Relaxed structures: Fe2GaN3

Biaxial strain was applied to Fe2GaN3 in the (100) plane. Positive strain is tensile. Indices refer to the conventional cell of the ordered crystal (Imm2). On the cubic axes of the simpler crystal in which Fe and Ga aren't told apart, (100) is of the type {110}. The atoms and the rest of the lattice relaxed, so that the only stress is the imposed one.

Fe2GaN3 (Imm2), -1.2% biaxial strain in the (100) plane, relaxed in PBE (VASP):
{"group": "Imm2", "cell": {"a": 3.139, "b": 9.331, "c": 4.176}, "sites": [["Fe", "4d", 0, 0.1761, 0.0022], ["Ga", "2b", 0, 0.5, 0.0139], ["N", "2a", 0, 0, 0.7741], ["N", "4d", 0, 0.3305, 0.7288]]}

Fe2GaN3 (Imm2), +1.2% biaxial strain in the (100) plane, relaxed in PBE (VASP):
{"group": "Imm2", "cell": {"a": 3.078, "b": 9.557, "c": 4.277}, "sites": [["Fe", "4d", 0, 0.1758, 0.9983], ["Ga", "2b", 0, 0.5, 0.0103], ["N", "2a", 0, 0, 0.7768], ["N", "4d", 0, 0.3297, 0.7332]]}

Fe2GaN3 (Imm2), +2.4% biaxial strain in the (100) plane, relaxed in PBE (VASP):
{"group": "Imm2", "cell": {"a": 3.051, "b": 9.671, "c": 4.328}, "sites": [["Fe", "4d", 0, 0.1758, 0.9967], ["Ga", "2b", 0, 0.5, 0.0091], ["N", "2a", 0, 0, 0.7778], ["N", "4d", 0, 0.3292, 0.7348]]}

Fe2GaN3 (Imm2), +2.4% biaxial strain in the (100) plane, other dimensions held, relaxed in PBE (VASP):
{"group": "Imm2", "cell": {"a": 3.108, "b": 9.671, "c": 4.328}, "sites": [["Fe", "4d", 0, 0.1757, 0.9986], ["Ga", "2b", 0, 0.5, 0.0109], ["N", "2a", 0, 0, 0.7763], ["N", "4d", 0, 0.3285, 0.7328]]}
